Trigonal BaCaPt2Ga2 from first principles

The starting structure is a calculated one from the Alexandria database (agm004752138).

r2SCAN: meta-GGA DFT (our DFT code), gave the structure
PBEsol: plane-wave DFT (our DFT code), relaxed for itself
SevenNet-l3i5: machine-learned potential, relaxed for itself
r2SCAN+D3(BJ): meta-GGA DFT (our DFT code), relaxed for itself

Computing times, on virtual CPUs of a shared AMD EPYC server
Method | k-points | One run
r2SCAN (our DFT code) | 10×10×5 | 48 s on 1 CPU
r2SCAN (VASP) | 10×10×5 | not given
PBEsol (our DFT code) | 10×10×5 | 32 s on 1 CPU
MS0 (VASP) | 10×10×5 | not given
r2SCAN+D3(BJ) (our DFT code) | 10×10×5 | 31 s on 1 CPU
HSE06 (our DFT code) | 10×10×5 | 53 s on 8 CPUs
SevenNet-l3i5 | n/a | under 1 s on 1 CPU
One run is the wall time to compute the 6-atom cell from scratch, at fixed geometry with those k-points, plus any analysis of its bands, orbitals and charges, which differs between methods.

The density of states is a broadened average over interpolated bands, and can be 20% or more from the value at the Fermi level itself.

{"space_group": "P-3m1 (No. 164)", "abc_angstrom": [4.395, 4.395, 8.425], "angles": [90, 90, 120], "sites": [["Ca", "1b", 0, 0, 0.5], ["Ga", "2d", 0.6667, 0.3333, 0.289], ["Ba", "1a", 0, 0, 0], ["Pt", "2d", 0.3333, 0.6667, 0.288]]}

At 0 K, PBEsol finds no imaginary vibration at the zone centre, though SevenNet-l3i5 finds a vibration that is very soft or unstable.

Property | Method and value
Formation energy (eV/atom) | r2SCAN gives −0.899, PBEsol gives −0.796, SevenNet-l3i5 gives −0.845, r2SCAN+D3(BJ) gives −0.886
Volume per atom (Å³) | r2SCAN gives 23.49, PBEsol gives 22.61, SevenNet-l3i5 gives 24.31, r2SCAN+D3(BJ) gives 23.00
Bulk modulus (GPa) | PBEsol gives 69, SevenNet-l3i5 gives 57
Density of states at E_F (states/eV per atom) | r2SCAN gives 0.50, PBEsol gives 0.55, r2SCAN+D3(BJ) gives 0.49
Shear modulus (GPa) | PBEsol gives 20, SevenNet-l3i5 gives 14
Debye temperature from elasticity (K) | PBEsol gives 182, SevenNet-l3i5 gives 155

It has no band gap in r2SCAN. It has none in HSE06 either.